Relaxed structures: Cd5HgO6

Films of Cd5HgO6 with (010) faces were cut to different thicknesses. Each has the bulk's composition, and bare surfaces. Indices refer to the conventional cell of the ordered crystal (C2/m). On the cubic axes of the simpler crystal in which Cd and Hg aren't told apart, (010) is of the type {110}. The in-plane lattice was held at the bulk's, and all atoms relaxed.

Cd5HgO6 (C2/m), relaxed in r2SCAN:
{"group": "C2/m", "cell": {"a": 5.806, "b": 10.03, "c": 5.803, "beta": 109.75}, "sites": [["Cd", "2d", 0, 0.5, 0.5], ["Cd", "4g", 0, 0.3333, 0], ["Cd", "4h", 0, 0.1653, 0.5], ["Hg", "2a", 0, 0, 0], ["O", "4i", 0.2422, 0.5, 0.258], ["O", "8j", 0.2458, 0.3292, 0.7473]]}

Cd5HgO6 (C2/m), relaxed in PBEsol:
{"group": "C2/m", "cell": {"a": 5.788, "b": 9.991, "c": 5.786, "beta": 109.83}, "sites": [["Cd", "2d", 0, 0.5, 0.5], ["Cd", "4g", 0, 0.3334, 0], ["Cd", "4h", 0, 0.1653, 0.5], ["Hg", "2a", 0, 0, 0], ["O", "4i", 0.2422, 0.5, 0.2584], ["O", "8j", 0.2464, 0.3294, 0.7476]]}

The (010) surface of Cd5HgO6 (C2/m), 5.0 Å film, relaxed in r2SCAN:
12
Lattice="5.8038 0.0034 0 -1.9652 5.4633 0 0 0 16.4099" pbc="T T F"
Cd 0 0 6.618
O 3.875 1.386 6.624
Cd 1.919 2.733 6.618
O -0.036 4.08 6.624
Cd 2.902 0.002 8.205
O 1.039 1.311 8.205
Hg -0.983 2.732 8.205
O 2.8 4.156 8.205
Cd 0 0 9.792
O 3.875 1.386 9.785
Cd 1.919 2.733 9.791
O -0.036 4.08 9.785

The (010) surface of Cd5HgO6 (C2/m), 5.0 Å film, relaxed in PBEsol:
12
Lattice="5.7861 -0.0007 0 -1.9631 5.4453 0 0 0 16.4099" pbc="T T F"
Cd 0 0 6.623
O 3.868 1.386 6.641
Cd 1.912 2.722 6.623
O -0.045 4.058 6.641
Cd 2.893 0 8.205
O 1.035 1.306 8.205
Hg -0.982 2.723 8.205
O 2.788 4.138 8.205
Cd 0 0 9.787
O 3.868 1.386 9.769
Cd 1.912 2.722 9.787
O -0.045 4.058 9.769

The (010) surface of Cd5HgO6 (C2/m), 10.0 Å film, relaxed in r2SCAN:
24
Lattice="5.8038 0.0034 0 -1.9652 5.4633 0 0 0 21.4057" pbc="T T F"
Cd 0 0 6.638
O 3.852 1.349 6.588
Cd 1.919 2.733 6.634
O -0.013 4.117 6.588
Hg -0.983 2.732 8.119
Cd 2.902 0.002 8.152
O 1.032 1.318 8.159
O 2.806 4.149 8.159
Cd 0 0 9.902
O 3.856 1.354 9.924
Cd 1.919 2.733 9.882
O -0.018 4.113 9.924
Cd 2.902 0.002 11.524
O 0.965 1.381 11.482
Cd -0.983 2.732 11.504
O 2.874 4.085 11.482
O 3.789 1.417 13.247
O 0.05 4.049 13.247
Hg 0 0 13.287
Cd 1.919 2.733 13.254
Cd 2.902 0.002 14.772
O 0.969 1.386 14.818
Cd -0.983 2.732 14.768
O 2.869 4.081 14.818

The (010) surface of Cd5HgO6 (C2/m), 10.0 Å film, relaxed in PBEsol:
24
Lattice="5.7861 -0.0007 0 -1.9631 5.4453 0 0 0 21.4057" pbc="T T F"
O 3.846 1.346 6.614
O -0.023 4.099 6.614
Cd 0 0 6.651
Cd 1.912 2.722 6.65
Hg -0.982 2.723 8.137
Cd 2.893 0 8.159
O 1.029 1.313 8.174
O 2.794 4.132 8.174
Cd 0 0 9.902
O 3.844 1.353 9.922
Cd 1.912 2.722 9.888
O -0.021 4.091 9.922
Cd 2.893 0 11.518
O 0.96 1.369 11.484
Cd -0.982 2.723 11.504
O 2.863 4.076 11.484
O 3.776 1.409 13.231
Cd 1.912 2.722 13.247
O 0.047 4.035 13.231
Hg 0 0 13.269
Cd 2.893 0 14.756
O 0.958 1.376 14.792
Cd -0.982 2.723 14.755
O 2.865 4.069 14.792

The (010) surface of Cd5HgO6 (C2/m), 15.0 Å film, relaxed in r2SCAN:
36
Lattice="5.8038 0.0034 0 -1.9652 5.4633 0 0 0 26.4015" pbc="T T F"
Cd 0 0 6.627
O 3.854 1.354 6.581
Cd 1.919 2.733 6.621
O -0.016 4.113 6.581
Cd 2.902 0.002 8.146
Hg -0.983 2.732 8.12
O 1.034 1.318 8.15
O 2.805 4.149 8.15
Cd 0 0 9.881
O 3.863 1.353 9.906
Cd 1.919 2.733 9.861
O -0.025 4.114 9.906
Cd 2.902 0.002 11.534
O 0.973 1.39 11.481
Cd -0.983 2.732 11.522
O 2.866 4.077 11.481
Hg 0 0 13.201
O 3.803 1.408 13.201
Cd 1.919 2.733 13.201
O 0.036 4.059 13.201
Cd 2.902 0.002 14.868
O 0.973 1.39 14.92
Cd -0.983 2.732 14.88
O 2.866 4.077 14.92
Cd 0 0 16.52
O 3.863 1.353 16.495
Cd 1.919 2.733 16.541
O -0.025 4.114 16.495
Cd 2.902 0.002 18.256
O 1.034 1.318 18.251
Hg -0.983 2.732 18.282
O 2.805 4.149 18.251
Cd 0 0 19.775
O 3.854 1.354 19.82
Cd 1.919 2.733 19.78
O -0.016 4.113 19.82

The (010) surface of Cd5HgO6 (C2/m), 15.0 Å film, relaxed in PBEsol:
36
Lattice="5.7861 -0.0007 0 -1.9631 5.4453 0 0 0 26.4015" pbc="T T F"
O 3.848 1.353 6.619
Cd 1.912 2.722 6.647
O -0.025 4.092 6.619
Cd 0 0 6.652
Hg -0.982 2.723 8.15
Cd 2.893 0 8.164
O 1.031 1.312 8.174
O 2.792 4.133 8.174
Cd 0 0 9.895
O 3.854 1.352 9.915
Cd 1.912 2.722 9.874
O -0.031 4.092 9.915
Cd 2.893 0 11.539
O 0.97 1.379 11.489
Cd -0.982 2.723 11.533
O 2.853 4.065 11.489
Hg 0 0 13.201
O 3.786 1.401 13.201
Cd 1.912 2.722 13.201
O 0.037 4.044 13.201
Cd 2.893 0 14.862
O 0.97 1.379 14.913
Cd -0.982 2.723 14.869
O 2.853 4.065 14.913
Cd 0 0 16.507
O 3.854 1.352 16.486
Cd 1.912 2.722 16.527
O -0.031 4.092 16.486
Cd 2.893 0 18.237
O 1.031 1.312 18.227
O 2.792 4.133 18.227
Hg -0.982 2.723 18.252
Cd 0 0 19.749
O 3.848 1.353 19.782
Cd 1.912 2.722 19.754
O -0.025 4.092 19.782
